Relaxed structures: AlGa3P4

Shear strain was applied to AlGa3P4 between [0001] and [1-100]. The strain is the decrease of the right angle between them, in hundredths of a radian. Only the atoms relaxed in the strained cells.

AlGa3P4 (P3m1), relaxed in HSE06 (our DFT code):
{"group": "P3m1", "cell": {"a": 3.857, "c": 12.695}, "sites": [["Al", "1a", 0, 0, 0.7496], ["Ga", "1a", 0, 0, 0.25], ["Ga", "1c", "2/3", "1/3", 0.0002], ["Ga", "1c", "2/3", "1/3", 0.5], ["P", "1a", 0, 0, 0.4371], ["P", "1a", 0, 0, 0.9369], ["P", "1c", "2/3", "1/3", 0.1872], ["P", "1c", "2/3", "1/3", 0.6872]]}

AlGa3P4 (P3m1), +1.8% shear strain between [0001] and [1-100], relaxed in HSE06 (our DFT code):
{"group": "Cm", "cell": {"a": 6.68, "b": 3.857, "c": 12.696, "beta": 91.03}, "sites": [["Al", "2a", 0.0007, 0, 0.7496], ["Ga", "2a", 0.0007, 0, 0.25], ["Ga", "2a", 0.3336, 0, 0.0002], ["Ga", "2a", 0.3344, 0, 0.5], ["P", "2a", 0.3327, 0, 0.1872], ["P", "2a", 0.3328, 0, 0.6872], ["P", "2a", 0.4988, 0.5, 0.9369], ["P", "2a", 0.4997, 0.5, 0.4371]]}

AlGa3P4 (P3m1), +1.8% shear strain between [0001] and [1-100], relaxed in PBEsol (our DFT code):
{"group": "Cm", "cell": {"a": 6.652, "b": 3.84, "c": 12.652, "beta": 91.03}, "sites": [["Al", "2a", 0.0008, 0, 0.7496], ["Ga", "2a", 0.0007, 0, 0.25], ["Ga", "2a", 0.3335, 0, 0.0006], ["Ga", "2a", 0.3345, 0, 0.4997], ["P", "2a", 0.3326, 0, 0.1874], ["P", "2a", 0.3328, 0, 0.6865], ["P", "2a", 0.4986, 0.5, 0.9374], ["P", "2a", 0.4997, 0.5, 0.4369]]}

AlGa3P4 (P3m1), +1.8% shear strain between [0001] and [1-100], relaxed in r2SCAN (our DFT code):
{"group": "Cm", "cell": {"a": 6.666, "b": 3.849, "c": 12.686, "beta": 91.03}, "sites": [["Al", "2a", 0.0007, 0, 0.7496], ["Ga", "2a", 0.0007, 0, 0.25], ["Ga", "2a", 0.3336, 0, 0.0005], ["Ga", "2a", 0.3343, 0, 0.4998], ["P", "2a", 0.3327, 0, 0.1873], ["P", "2a", 0.3328, 0, 0.6867], ["P", "2a", 0.4988, 0.5, 0.9371], ["P", "2a", 0.4997, 0.5, 0.4369]]}

AlGa3P4 (P3m1), +3.6% shear strain between [0001] and [1-100], relaxed in HSE06 (our DFT code):
{"group": "Cm", "cell": {"a": 6.681, "b": 3.857, "c": 12.697, "beta": 92.06}, "sites": [["Al", "2a", 0.0015, 0, 0.7496], ["Ga", "2a", 0.0014, 0, 0.25], ["Ga", "2a", 0.3338, 0, 0.0002], ["Ga", "2a", 0.3353, 0, 0.5], ["P", "2a", 0.3321, 0, 0.1872], ["P", "2a", 0.3324, 0, 0.6872], ["P", "2a", 0.4975, 0.5, 0.9368], ["P", "2a", 0.4992, 0.5, 0.4371]]}

AlGa3P4 (P3m1), +3.6% shear strain between [0001] and [1-100], relaxed in PBEsol (our DFT code):
{"group": "Cm", "cell": {"a": 6.653, "b": 3.84, "c": 12.653, "beta": 92.06}, "sites": [["Al", "2a", 0.0018, 0, 0.7497], ["Ga", "2a", 0.0015, 0, 0.25], ["Ga", "2a", 0.3335, 0, 0.0006], ["Ga", "2a", 0.3356, 0, 0.4997], ["P", "2a", 0.332, 0, 0.1874], ["P", "2a", 0.3325, 0, 0.6865], ["P", "2a", 0.497, 0.5, 0.9373], ["P", "2a", 0.4994, 0.5, 0.4368]]}

AlGa3P4 (P3m1), +3.6% shear strain between [0001] and [1-100], relaxed in r2SCAN (our DFT code):
{"group": "Cm", "cell": {"a": 6.667, "b": 3.849, "c": 12.687, "beta": 92.06}, "sites": [["Al", "2a", 0.0016, 0, 0.7496], ["Ga", "2a", 0.0014, 0, 0.2501], ["Ga", "2a", 0.3338, 0, 0.0006], ["Ga", "2a", 0.3353, 0, 0.4999], ["P", "2a", 0.3322, 0, 0.1873], ["P", "2a", 0.3324, 0, 0.6867], ["P", "2a", 0.4975, 0.5, 0.9371], ["P", "2a", 0.4992, 0.5, 0.4369]]}

AlGa3P4 (P3m1), +5.4% shear strain between [0001] and [1-100], relaxed in HSE06 (our DFT code):
{"group": "Cm", "cell": {"a": 6.682, "b": 3.857, "c": 12.7, "beta": 93.09}, "sites": [["Al", "2a", 0.0025, 0, 0.7496], ["Ga", "2a", 0.0022, 0, 0.25], ["Ga", "2a", 0.3338, 0, 0.0002], ["Ga", "2a", 0.3362, 0, 0.5], ["P", "2a", 0.3317, 0, 0.1872], ["P", "2a", 0.3322, 0, 0.6872], ["P", "2a", 0.496, 0.5, 0.9368], ["P", "2a", 0.4987, 0.5, 0.437]]}

AlGa3P4 (P3m1), +5.4% shear strain between [0001] and [1-100], relaxed in PBEsol (our DFT code):
{"group": "Cm", "cell": {"a": 6.654, "b": 3.84, "c": 12.656, "beta": 93.09}, "sites": [["Al", "2a", 0.003, 0, 0.7497], ["Ga", "2a", 0.0023, 0, 0.2501], ["Ga", "2a", 0.3333, 0, 0.0006], ["Ga", "2a", 0.3367, 0, 0.4997], ["P", "2a", 0.3315, 0, 0.1873], ["P", "2a", 0.3324, 0, 0.6865], ["P", "2a", 0.4952, 0.5, 0.9372], ["P", "2a", 0.4989, 0.5, 0.4368]]}

AlGa3P4 (P3m1), +5.4% shear strain between [0001] and [1-100], relaxed in r2SCAN (our DFT code):
{"group": "Cm", "cell": {"a": 6.668, "b": 3.849, "c": 12.69, "beta": 93.09}, "sites": [["Al", "2a", 0.0026, 0, 0.7497], ["Ga", "2a", 0.0022, 0, 0.2501], ["Ga", "2a", 0.3338, 0, 0.0006], ["Ga", "2a", 0.3362, 0, 0.4999], ["P", "2a", 0.3317, 0, 0.1872], ["P", "2a", 0.3322, 0, 0.6867], ["P", "2a", 0.496, 0.5, 0.937], ["P", "2a", 0.4987, 0.5, 0.4368]]}

AlGa3P4 (P3m1), +5.4% shear strain between [0001] and [1-100], relaxed in LDA (GPAW):
{"group": "Cm", "cell": {"a": 6.64, "b": 3.832, "c": 12.628, "beta": 93.09}, "sites": [["Al", "2a", 0.0029, 0, 0.7495], ["Ga", "2a", 0.0024, 0, 0.2501], ["Ga", "2a", 0.3337, 0, 0.0002], ["Ga", "2a", 0.3365, 0, 0.5003], ["P", "2a", 0.3315, 0, 0.1871], ["P", "2a", 0.3324, 0, 0.6875], ["P", "2a", 0.4954, 0.5, 0.9363], ["P", "2a", 0.4986, 0.5, 0.4371]]}
